Trigonal Sn2Si3GeC4 from first principles

This crystal was modelled from Sn2Si3C5 (P3m1; itself made from SiC by substitution) by replacing 20% of the C by Ge in an ordered pattern.

We optimised the atoms and lattice with plane-wave PBE in GPAW, keeping the symmetry. For comparison we relaxed it with the machine-learned potential SevenNet-0.

Computing times, on virtual CPUs of a shared server
Method | k-points | One run
PBE (GPAW) | 12×12×3 | 3.1 min on 2 CPUs
SevenNet-0 | n/a | under 1 s on 1 CPU
One run is the wall time to compute the 10-atom cell from scratch, at fixed geometry with those k-points, plus any analysis of its bands, orbitals and charges, which differs between methods.

An atom moved by 1.3 Å as the cell relaxed, so its bonds may not be those that it was built with. The cell's proportions changed by 27% as it relaxed. A machine-learned potential finds that this structure, once disturbed, distorts and gains at least 21 meV per atom. The density of states is a broadened average over interpolated bands, and can be 20% or more from the value at the Fermi level itself. The formation energy's elemental references include diamond-cubic C.

data_Sn2Si3GeC4
_symmetry_space_group_name_H-M 'P3m1'
_symmetry_Int_Tables_number 156
_cell_length_a 3.198
_cell_length_b 3.198
_cell_length_c 16.786
_cell_angle_alpha 90
_cell_angle_beta 90
_cell_angle_gamma 120
loop_
_atom_site_label
_atom_site_fract_x
_atom_site_fract_y
_atom_site_fract_z
Ge1 0 0 0.8765
C1 0.6667 0.3333 0.3903
C2 0.3333 0.6667 0.2003
C3 0 0 0.5388
C4 0.3333 0.6667 0.6899
Si1 0 0 0.4254
Si2 0 0 0.7271
Si3 0.3333 0.6667 0.576
Sn1 0.3333 0.6667 0.0678
Sn2 0.6667 0.3333 0.2579

At 0 K, SevenNet-0 finds it unstable, with imaginary vibration in a supercell of 40 atoms (down to 90i cm⁻¹). In PBE it is unstable against its elements.

Method | Formation energy (eV/atom) | Volume per atom (Å³) | Bulk modulus (GPa) | Density of states within 0.4 eV of E_F (states/eV per atom)
PBE | 0.279 | 14.87 | n/a | 0.18
SevenNet-0 | 0.253 | 14.53 | 103 | n/a

It has no band gap in PBE.